Fe4CoSn2 (R-3m)

This crystal was derived from Fe4CoGe2 (R-3m) by replacing Ge by Sn.

How was it computed?
PBEsol: plane-wave DFT (VASP), gave the structure
MACE-MPA-0: machine-learned potential, relaxed for itself
r2SCAN: meta-GGA DFT (VASP), at the PBEsol geometry

Computing times, on virtual CPUs of a shared Intel Xeon server
Method | k-points | One run
PBEsol (VASP) | 12×12×12 | not given
r2SCAN (VASP) | 12×12×12 | not given
RPA@PBEsol (VASP) | n/a | not given
MACE-MPA-0 | n/a | under 1 s on 1 CPU
PBEsol+DMFT (w2dynamics) | 10×10×10 | 15 min on 8 CPUs
One run is the wall time to compute the 7-atom cell from scratch, at fixed geometry with those k-points, plus any analysis of its bands, orbitals and charges, which differs between methods. The RPA's time for a cell covers about twenty starts of its program, on the primitive cell and several k-meshes, which count as one run. DMFT's k-points and times are for primitive cells, which can have fewer atoms, and one run covers its bands and all the iterations of its loop.

The density of states is a broadened average over interpolated bands, and can be 20% or more from the value at the Fermi level itself. The spins were started parallel, and another order may lie lower.

Where are the atoms?
The crystal is trigonal (R-3m). Its primitive cell in extended XYZ format, in Å:
7
Lattice="4.1586 0 0 -2.0793 -3.6014 0 0 2.4009 -6.271" pbc="T T T"
Fe 2.079 -1.2 -3.658
Fe 0 0 -2.613
Fe 2.079 1.2 -4.291
Fe 0 -2.401 -1.98
Co 0 0 0
Sn 2.079 -1.2 -1.039
Sn 0 0 -5.232

What is known of its stability?
At 0 K, MACE-MPA-0 finds no imaginary vibration in a supercell of 56 atoms. In PBEsol it is unstable against its elements. The RPA's numerical error is about 5 meV per atom in a crystal with a clear gap and 15 in one without (40 in a magnetic metal), or at times three times that, so it doesn't resolve smaller differences. Its formation energies count from magnetic elements whose own energies can be 0.1 to 0.2 eV per atom off. In RPA@PBEsol (VASP), at the PBEsol geometry and so with some strain energy, this crystal's formation energy from the elements is 0.047 eV/atom.

What does the calculation predict?
Property | PBEsol | MACE-MPA-0 | r2SCAN
Formation energy (eV/atom) | 0.033 | 0.061 | n/a
Spin moment per atom (μB) | 1.39 | n/a | 1.59
Volume per atom (Å³) | 13.42 | 13.93 | n/a
Bulk modulus (GPa) | n/a | 142 | n/a
Density of states at E_F (states/eV per atom) | 0.67 | n/a | 0.49

It has no band gap in PBEsol, and the states at the Fermi level are mainly Fe d. Dynamical mean-field theory (PBEsol+DMFT in w2dynamics; U = 7.3 eV and J = 0.88 eV on Co d; U = 6.6 eV and J = 0.82 eV on Fe d) describes the paramagnet at 600 K. Such results depend on U and J. The paramagnet is a bad metal, in which d electrons of Fe scatter too strongly to form quasiparticles, so it has no mass enhancement. It has unscreened d moments of up to 2.1 μB.